Relaxed structures: Ti2PtPd

In Ti2PtPd, every Ti atom was replaced by Zr or Hf. Each began in the structure of Ti2PtPd, and the atoms and the lattice relaxed within its symmetry.

Ti2PtPd (Cmmm), relaxed in optB88-vdW (VASP):
{"group": "Cmmm", "cell": {"a": 5.667, "b": 7.723, "c": 2.829}, "sites": [["Pd", "2c", 0, 0.5, 0.5], ["Pt", "2d", 0, 0, 0.5], ["Ti", "4e", 0.25, 0.25, 0]]}

Ti2PtPd (Cmmm), relaxed in TM (VASP):
{"group": "Cmmm", "cell": {"a": 5.609, "b": 7.71, "c": 2.8}, "sites": [["Pd", "2c", 0, 0.5, 0.5], ["Pt", "2d", 0, 0, 0.5], ["Ti", "4e", 0.25, 0.25, 0]]}

Zr2PtPd (Cmmm), unstable to distortion according to a learned potential, relaxed in r2SCAN (VASP):
{"group": "Cmmm", "cell": {"a": 5.944, "b": 7.077, "c": 3.514}, "sites": [["Pd", "2c", 0, 0.5, 0.5], ["Pt", "2d", 0, 0, 0.5], ["Zr", "4e", 0.25, 0.25, 0]]}

Zr2PtPd (Cmmm), unstable to distortion according to a learned potential, relaxed in PBEsol (Quantum ESPRESSO):
{"group": "Cmmm", "cell": {"a": 5.899, "b": 7.021, "c": 3.469}, "sites": [["Pd", "2c", 0, 0.5, 0.5], ["Pt", "2d", 0, 0, 0.5], ["Zr", "4e", 0.25, 0.25, 0]]}

Hf2PtPd (started in Cmmm), unstable to distortion according to a learned potential, relaxed in PBEsol (Quantum ESPRESSO) (doubtful: it relaxed to a cell whose proportions differ from the given one's by over 8%):
{"group": "P4/mmm", "cell": {"a": 4.605, "c": 3.338}, "sites": [["Hf", "2f", 0, 0.5, 0], ["Pd", "1d", 0.5, 0.5, 0.5], ["Pt", "1b", 0, 0, 0.5]]}

Hf2PtPd (Cmmm), unstable to distortion according to a learned potential, relaxed in optB88-vdW (VASP):
{"group": "Cmmm", "cell": {"a": 6.591, "b": 6.595, "c": 3.362}, "sites": [["Hf", "4e", 0.25, 0.25, 0], ["Pd", "2c", 0, 0.5, 0.5], ["Pt", "2d", 0, 0, 0.5]]}

Hf2PtPd (Cmmm), unstable to distortion according to a learned potential, relaxed in TM (VASP):
{"group": "Cmmm", "cell": {"a": 6.52, "b": 6.521, "c": 3.343}, "sites": [["Hf", "4e", 0.25, 0.25, 0], ["Pd", "2c", 0, 0.5, 0.5], ["Pt", "2d", 0, 0, 0.5]]}

Hf2PtPd (Cmmm), held on the lattice of Ti2PtPd, relaxed in r2SCAN (VASP):
{"group": "Cmmm", "cell": {"a": 5.649, "b": 7.697, "c": 2.818}, "sites": [["Hf", "4e", 0.25, 0.25, 0], ["Pd", "2c", 0, 0.5, 0.5], ["Pt", "2d", 0, 0, 0.5]]}

Hf2PtPd (Cmmm), held on the lattice of Ti2PtPd, relaxed in PBEsol (Quantum ESPRESSO):
{"group": "Cmmm", "cell": {"a": 5.587, "b": 7.667, "c": 2.789}, "sites": [["Hf", "4e", 0.25, 0.25, 0], ["Pd", "2c", 0, 0.5, 0.5], ["Pt", "2d", 0, 0, 0.5]]}

Hf2PtPd (Cmmm), held on the lattice of Ti2PtPd, relaxed in TM (VASP):
{"group": "Cmmm", "cell": {"a": 5.609, "b": 7.71, "c": 2.799}, "sites": [["Hf", "4e", 0.25, 0.25, 0], ["Pd", "2c", 0, 0.5, 0.5], ["Pt", "2d", 0, 0, 0.5]]}
